Crystal record: Hf3SnO2 (C2/m)

This crystal was modelled from Zr2O (Pnnm) by replacing 75% of the Zr by Hf in an ordered pattern, then replacing Zr by Sn.

Method
We optimised the atoms and lattice with plane-wave r2SCAN in our DFT code, keeping the symmetry. For comparison we relaxed it with the hybrid HSE06 (our DFT code) and PBEsol (our DFT code).

Computing times, on virtual CPUs of a shared AMD EPYC server
Method | k-points | One run
r2SCAN (our DFT code) | 7×7×7 | 2.4 min on 2 CPUs
r2SCAN (VASP) | 7×7×7 | not given
PBEsol (our DFT code) | 7×7×7 | 2.7 min on 1 CPU
r2SCAN+D3(BJ) (our DFT code) | 7×7×7 | 67 s on 2 CPUs
rMS-RPBEl (VASP) | 7×7×7 | not given
HSEsol (our DFT code) | 7×7×7 | 96 s on 16 CPUs
HSE06 (our DFT code) | 7×7×7 | 2.1 min on 16 CPUs
One run is the wall time to compute the 12-atom cell from scratch, at fixed geometry with those k-points, plus any analysis of its bands, orbitals and charges, which differs between methods.

HSE06 tends to make a metal's bands too wide and its moments too large, so a GGA is often nearer to measurement. The density of states is a broadened average over interpolated bands, and can be 20% or more from the value at the Fermi level itself.

Structure
The crystal is monoclinic (C2/m). Its primitive cell in POSCAR format:
Hf3SnO2
1.0
-5.0672 0.3134 -3.2406
5.0672 -0.3134 -3.2406
0.3465 -5.8073 3.2406
O Hf Sn
4 6 2
Direct
0.0641 0.0641 0
0.4359 0.4359 0
0.25 0.75 0.5
0.75 0.25 0.5
0.7211 0.9464 0.6721
0.2257 0.451 0.6721
0.2743 0.049 0.3279
0.7789 0.5536 0.3279
0.306 0.0276 0.8336
0.194 0.4724 0.1664
0.8017 0.5297 0.8314
0.6983 0.9703 0.1686

Properties
Property | r2SCAN | HSE06 | PBEsol
Formation energy (eV/atom) | −1.609 | −1.521 | −1.593
Volume per atom (Å³) | 15.83 | 15.86 | 15.54
Bulk modulus (GPa) | n/a | n/a | 156
Density of states within 0.4 eV of E_F (states/eV per atom) | 0.35 | 0.28 | 0.38
Shear modulus (GPa) | n/a | n/a | 77

It has no band gap in r2SCAN, and the states at the Fermi level are mainly Hf d. It has none in HSEsol or HSE06 either. The machine-learned potential SevenNet-0 disagrees on the shear modulus, giving 45 GPa.

Stability
At 0 K, PBEsol finds no imaginary vibration at the zone centre, though the machine-learned potential SevenNet-0 finds it unstable, with imaginary vibration at the zone centre (down to 27i cm⁻¹).